Relaxed structures: NiAgCu4

Films of NiAgCu4 with (10-10) faces were cut to different thicknesses. Each has the bulk's composition, and bare surfaces. The in-plane lattice was held at the bulk's, and all atoms relaxed.

The (10-10) surface of NiAgCu4 (P-3m1), 4.5 Å film, spin-polarized, relaxed in r2SCAN:
12
Lattice="2.6062 0 0 0 12.5959 0 0 0 16.745" pbc="T T F"
Cu 0 1.841 6.316
Ag 1.303 12.267 7.04
Cu 0 4.066 7.285
Ni 1.303 6.122 7.423
Cu 0 8.163 7.388
Cu 1.303 2.209 8.356
Cu 0 10.387 8.389
Ni 0 6.474 9.322
Cu 1.303 4.433 9.357
Cu 1.303 8.53 9.46
Ag 0 0.329 9.705
Cu 1.303 10.754 10.429

The (10-10) surface of NiAgCu4 (P-3m1), 4.5 Å film, spin-polarized, relaxed in PBEsol:
12
Lattice="2.5946 0 0 0 12.5121 0 0 0 16.745" pbc="T T F"
Cu 0 1.823 6.296
Ag 1.297 12.203 7.077
Cu 0 4.035 7.265
Ni 1.297 6.076 7.419
Cu 0 8.11 7.409
Cu 1.297 2.185 8.339
Cu 0 10.327 8.406
Cu 1.297 4.402 9.336
Ni 0 6.436 9.326
Cu 1.297 8.477 9.48
Ag 0 0.309 9.668
Cu 1.297 10.689 10.449

The (10-10) surface of NiAgCu4 (P-3m1), 6.7 Å film, spin-polarized, relaxed in r2SCAN:
18
Lattice="2.6062 0 0 0 12.5959 0 0 0 18.992" pbc="T T F"
Cu 0 2.075 6.664
Cu 0 8.198 6.867
Ag 1.303 12.368 6.902
Ni 1.303 6.236 7.48
Cu 0 4.221 7.891
Cu 0 10.318 8.087
Cu 1.303 2.229 8.708
Cu 1.303 8.328 8.931
Ag 0 0 9.496
Ni 0 6.298 9.496
Cu 1.303 4.268 10.061
Cu 1.303 10.367 10.284
Cu 0 2.278 10.905
Cu 0 8.374 11.101
Ni 1.303 6.36 11.513
Ag 1.303 0.228 12.09
Cu 0 4.398 12.125
Cu 0 10.521 12.328

The (10-10) surface of NiAgCu4 (P-3m1), 6.7 Å film, spin-polarized, relaxed in PBEsol:
18
Lattice="2.5946 0 0 0 12.5121 0 0 0 18.992" pbc="T T F"
Cu 0 2.084 6.664
Cu 0 8.154 6.852
Ag 1.297 12.321 6.953
Ni 1.297 6.212 7.489
Cu 0 4.208 7.901
Cu 0 10.26 8.086
Cu 1.297 2.211 8.709
Cu 1.297 8.273 8.921
Ag 0 0 9.496
Ni 0 6.256 9.496
Cu 1.297 4.239 10.071
Cu 1.297 10.302 10.283
Cu 0 2.252 10.906
Cu 0 8.304 11.091
Ni 1.297 6.3 11.503
Ag 1.297 0.191 12.039
Cu 0 4.358 12.14
Cu 0 10.428 12.328
